Fe4Ni3PdB8 (Cm)

Fe4Ni3PdB8 was derived from FeNiB2 (Pmn21; itself made from FeB by substitution) by replacing 25% of the Ni by Pd in an ordered pattern.

Method
Structure relaxed by PBE in the program VASP. Relaxed separately: the machine-learned potential MACE-MPA-0 and r2SCAN (our DFT code).

Computing times, on virtual CPUs of a shared Intel Xeon (Granite Rapids) server
Method | k-points | One run
PBE (VASP) | 7×7×7 | not given
r2SCAN (our DFT code) | 7×7×7 | 5.2 min on 2 CPUs
MACE-MPA-0 | n/a | under 1 s on 1 CPU
One run is the wall time to compute the 16-atom cell from scratch, at fixed geometry with those k-points, plus any analysis of its bands, orbitals and charges, which differs between methods.

The density of states is a broadened average over interpolated bands, and can be 20% or more from the value at the Fermi level itself. The orbitals' densities at the program's own Fermi level add up to more than the PBE density of states. Two such values in three are over 10% too low, and some by half. The properties listed below are for a state with no moment on Fe or Ni.

Structure
The crystal is monoclinic (Cm). Its primitive cell in POSCAR format:
Fe4Ni3PdB8
1.0
3.0964 -0.0312 3.9964
-3.0964 -0.0312 3.9964
0 -5.3244 0.0416
B Fe Pd Ni
8 4 1 3
Direct
0.9466 0.9466 0.2664
0.4315 0.4315 0.2644
0.3024 0.8075 0.1966
0.8075 0.3024 0.1966
0.4353 0.9424 0.7368
0.9424 0.4353 0.7368
0.8112 0.8112 0.8075
0.3103 0.3103 0.7949
0.5599 0.0667 0.0649
0.0667 0.5599 0.0649
0.5641 0.5641 0.9317
0.0627 0.0627 0.9252
0.6908 0.6908 0.4262
0.1896 0.1896 0.4293
0.689 0.1901 0.5789
0.1901 0.689 0.5789

Properties
Method | Formation energy (eV/atom) | Volume per atom (Å³) | Bulk modulus (GPa) | Density of states within 0.4 eV of E_F (states/eV per atom)
PBE | −0.277 | 8.24 | n/a | 0.46
MACE-MPA-0 | −0.232 | 8.24 | 219 | n/a
r2SCAN | −0.149 | 8.05 | n/a | 0.36

It has no band gap in PBE, and the states at the Fermi level are mainly Fe d.

Stability
At 0 K, MACE-MPA-0 finds no imaginary vibration at the zone centre. Its PBE energy of mixing from FeNiB2 and FePdB2 in the Pmn21 structure is +19 meV/atom.